Relaxed structures: MgCu2SiSe4

In MgCu2SiSe4, one Si atom in 4 was replaced by Ge or Sb. All runs used one cell of 32 atoms, in which the atoms and the lattice relaxed.

MgCu2SiSe4 (Pmn21), relaxed in vdW-DF3-opt1 (Quantum ESPRESSO):
{"group": "Pmn2_1", "cell": {"a": 7.939, "b": 6.748, "c": 6.5}, "sites": [["Cu", "4b", 0.2472, 0.8215, 0.0009], ["Mg", "2a", 0, 0.6538, 0.488], ["Se", "2a", 0, 0.3012, 0.3464], ["Se", "2a", 0, 0.6503, 0.8859], ["Se", "4b", 0.233, 0.1564, 0.8667], ["Si", "2a", 0, 0.3236, 0.9908]]}

Ge substituting for Si in MgCu2SiSe4 (Pmn21), 1 in 4, relaxed in HSE06 (our DFT code):
32
Lattice="0 6.8562 6.5549 0 -6.8512 6.5496 8.0044 -0.0025 -6.5522" pbc="T T T"
Cu 5.974 1.207 -3.257
Se 5.848 -1.118 -2.424
Cu 1.995 -1.231 0.005
Cu 6.022 -1.203 0.006
Mg 4.009 2.383 0.079
Se 6.159 1.116 0.839
Se 6.1 -5.788 0.873
Se 1.904 1.066 0.875
Se 4.011 -2.103 1.046
Mg 0 -2.367 3.326
Si 4.002 -2.221 3.336
Cu 2.03 1.209 3.295
Cu 5.971 1.216 3.267
Si 4.002 4.632 3.339
Se 4 -4.399 4.03
Se 4.004 2.455 4.033
Se 2.157 -1.116 4.128
Se 5.838 -1.102 4.128
Se 2.167 5.751 4.131
Se 0 2.097 4.31
Ge 0 -4.624 6.606
Cu 1.983 -1.201 6.559
Cu 6.009 -1.228 6.558
Si 0 2.223 6.601
Mg 3.995 2.385 6.631
Se 0 -2.368 7.332
Se 0 4.406 7.28
Se 1.845 1.119 7.392
Se 3.993 -2.1 7.598
Cu 2.034 1.219 9.819
Mg 0 -2.364 9.929
Se 0 2.099 10.787

Ge substituting for Si in MgCu2SiSe4 (Pmn21), 1 in 4, relaxed in PBEsol (our DFT code):
32
Lattice="0 6.7491 6.4896 0 -6.7444 6.4847 7.951 -0.0024 -6.4871" pbc="T T T"
Cu 5.936 1.184 -3.227
Se 5.82 -1.069 -2.367
Cu 1.985 -1.215 0.003
Cu 5.983 -1.185 0.006
Mg 3.975 2.34 0.076
Se 6.048 -5.739 0.897
Se 1.903 1.008 0.899
Se 6.103 1.067 0.857
Se 3.987 -2.025 1.002
Cu 5.932 1.204 3.227
Mg 0 -2.326 3.288
Si 3.977 -2.183 3.306
Cu 2.015 1.186 3.26
Si 3.974 4.564 3.309
Se 3.976 -4.387 3.968
Se 3.975 2.36 3.97
Se 2.131 -1.066 4.12
Se 5.807 -1.046 4.117
Se 2.144 5.701 4.119
Se 0 2.017 4.232
Ge 0 -4.551 6.544
Cu 1.968 -1.183 6.494
Cu 5.966 -1.213 6.49
Si 0 2.183 6.536
Mg 3.976 2.342 6.563
Se 0 -2.265 7.247
Se 0 4.392 7.182
Se 1.848 1.069 7.344
Se 3.964 -2.022 7.489
Cu 2.019 1.206 9.714
Mg 0 -2.319 9.837
Se 0 2.02 10.639

Ge substituting for Si in MgCu2SiSe4 (Pmn21), 1 in 4, relaxed in r2SCAN (our DFT code):
32
Lattice="0 6.8055 6.5313 0 -6.801 6.5267 7.9736 -0.0022 -6.529" pbc="T T T"
Cu 5.954 1.188 -3.25
Se 5.832 -1.096 -2.395
Cu 1.993 -1.215 0.006
Cu 6 -1.188 0.007
Mg 3.989 2.355 0.073
Se 6.068 -5.765 0.891
Se 1.906 1.038 0.893
Se 6.125 1.095 0.852
Se 3.998 -2.074 1.025
Cu 5.953 1.205 3.249
Mg 0 -2.342 3.308
Si 3.988 -2.205 3.325
Cu 2.019 1.191 3.279
Si 3.986 4.598 3.327
Se 3.985 -4.398 4.007
Se 3.988 2.405 4.009
Se 2.141 -1.094 4.134
Se 5.821 -1.077 4.132
Se 2.152 5.727 4.134
Se 0 2.066 4.276
Cu 1.973 -1.186 6.536
Cu 5.981 -1.212 6.535
Ge 0 -4.589 6.582
Si 0 2.206 6.576
Mg 3.985 2.357 6.602
Se 0 4.404 7.243
Se 0 -2.313 7.301
Se 1.848 1.097 7.381
Se 3.975 -2.072 7.554
Cu 2.021 1.207 9.778
Mg 0 -2.336 9.891
Se 0 2.066 10.724

Ge substituting for Si in MgCu2SiSe4 (Pmn21), 1 in 4, relaxed in vdW-DF3-opt1 (Quantum ESPRESSO):
32
Lattice="0 6.7712 6.5156 0 -6.7668 6.511 7.9579 -0.0022 -6.5133" pbc="T T T"
Cu 5.943 1.188 -3.246
Se 5.833 -1.075 -2.381
Cu 1.987 -1.219 -0.001
Cu 5.989 -1.19 0.003
Mg 3.976 2.343 0.077
Se 6.046 -5.756 0.897
Se 1.912 1.013 0.899
Se 6.1 1.074 0.856
Se 3.991 -2.049 1.006
Cu 5.937 1.209 3.235
Mg 0 -2.332 3.303
Si 3.98 -2.195 3.32
Cu 2.015 1.19 3.267
Si 3.977 4.574 3.322
Se 3.98 -4.402 4.001
Se 3.978 2.367 4.004
Se 2.125 -1.073 4.132
Se 5.82 -1.052 4.129
Se 2.138 5.717 4.132
Se 0 2.042 4.249
Cu 1.969 -1.188 6.516
Cu 5.971 -1.217 6.512
Ge 0 -4.56 6.569
Si 0 2.195 6.563
Mg 3.981 2.345 6.59
Se 0 4.407 7.229
Se 0 -2.27 7.293
Se 1.858 1.076 7.369
Se 3.967 -2.047 7.519
Cu 2.021 1.212 9.749
Mg 0 -2.322 9.875
Se 0 2.04 10.68

Sb substituting for Si in MgCu2SiSe4 (Pmn21), 1 in 4, spin-polarized, relaxed in HSE06 (our DFT code):
32
Lattice="0 6.9234 6.6175 0 -6.8969 6.5901 8.0516 -0.0132 -6.6038" pbc="T T T"
Cu 5.984 1.179 -3.215
Se 5.901 -1.175 -2.436
Cu 2.068 -1.277 0.01
Cu 6.042 -1.181 0.005
Mg 4.05 2.405 0.084
Se 6.193 1.157 0.797
Se 5.973 -5.936 0.959
Se 2.079 0.974 0.973
Se 4.07 -2.152 1.075
Mg 0 -2.378 3.247
Cu 5.968 1.216 3.225
Si 4.019 -2.247 3.373
Cu 2.068 1.193 3.389
Si 4.033 4.663 3.386
Se 4.008 -4.427 4.073
Se 4.043 2.483 4.087
Se 2.15 -1.162 4.168
Se 5.826 -1.088 4.178
Se 2.225 5.823 4.192
Se 0 2.139 4.321
Cu 5.983 -1.263 6.613
Cu 2.01 -1.168 6.609
Si 0 2.264 6.62
Sb 0 -4.61 6.652
Mg 4.002 2.418 6.688
Se 0 4.47 7.261
Se 1.859 1.17 7.4
Se 0 -2.131 7.525
Se 3.982 -2.138 7.679
Cu 2.083 1.229 9.829
Mg 0 -2.302 10.1
Se 0 2.117 10.631

Sb substituting for Si in MgCu2SiSe4 (Pmn21), 1 in 4, spin-polarized, relaxed in PBEsol (our DFT code) (doubtful):
32
Lattice="0 6.8159 6.5503 0 -6.7947 6.5282 7.9855 -0.0106 -6.5392" pbc="T T T"
Cu 5.939 1.142 -3.182
Se 5.867 -1.13 -2.37
Cu 2.048 -1.25 0.006
Cu 6.002 -1.173 0.012
Mg 3.984 2.361 0.072
Se 6.112 1.108 0.806
Se 5.932 -5.888 0.992
Se 4.036 -2.076 1.029
Se 2.053 0.918 1.003
Mg 0 -2.334 3.199
Cu 5.921 1.205 3.178
Si 3.988 -2.212 3.342
Cu 2.046 1.153 3.357
Si 3.997 4.594 3.353
Se 3.98 -4.421 4.004
Se 4.006 2.385 4.015
Se 2.118 -1.119 4.169
Se 5.782 -1.022 4.165
Se 0 2.05 4.246
Se 2.203 5.783 4.177
Cu 5.938 -1.24 6.545
Sb 0 -4.515 6.584
Cu 1.984 -1.163 6.552
Si 0 2.215 6.559
Mg 4.002 2.372 6.611
Se 0 4.451 7.151
Se 1.874 1.118 7.345
Se 0 -2.023 7.474
Se 3.95 -2.065 7.569
Cu 2.065 1.215 9.717
Mg 0 -2.264 10.041
Se 0 2.041 10.47

Sb substituting for Si in MgCu2SiSe4 (Pmn21), 1 in 4, spin-polarized, relaxed in r2SCAN (our DFT code):
32
Lattice="0 6.8814 6.6062 0 -6.8452 6.5685 8.0092 -0.0181 -6.5874" pbc="T T T"
Cu 5.957 1.145 -3.207
Se 5.884 -1.166 -2.404
Cu 2.064 -1.25 0.013
Cu 6.016 -1.167 0.011
Mg 3.999 2.378 0.077
Se 6.138 1.142 0.798
Se 5.955 -5.915 0.981
Se 2.054 0.948 1
Se 4.051 -2.126 1.056
Mg 0 -2.361 3.222
Cu 5.939 1.206 3.196
Si 3.997 -2.233 3.365
Cu 2.052 1.163 3.38
Si 4.012 4.63 3.384
Se 3.989 -4.431 4.048
Se 4.02 2.433 4.067
Se 2.125 -1.148 4.184
Se 5.794 -1.054 4.189
Se 2.215 5.809 4.208
Se 0 2.11 4.295
Sb 0 -4.539 6.618
Cu 5.945 -1.231 6.6
Cu 1.993 -1.149 6.598
Si 0 2.254 6.601
Mg 4.01 2.397 6.664
Se 0 4.475 7.228
Se 1.871 1.16 7.385
Se 0 -2.047 7.535
Se 3.958 -2.108 7.643
Cu 2.07 1.224 9.784
Mg 0 -2.263 10.094
Se 0 2.08 10.553
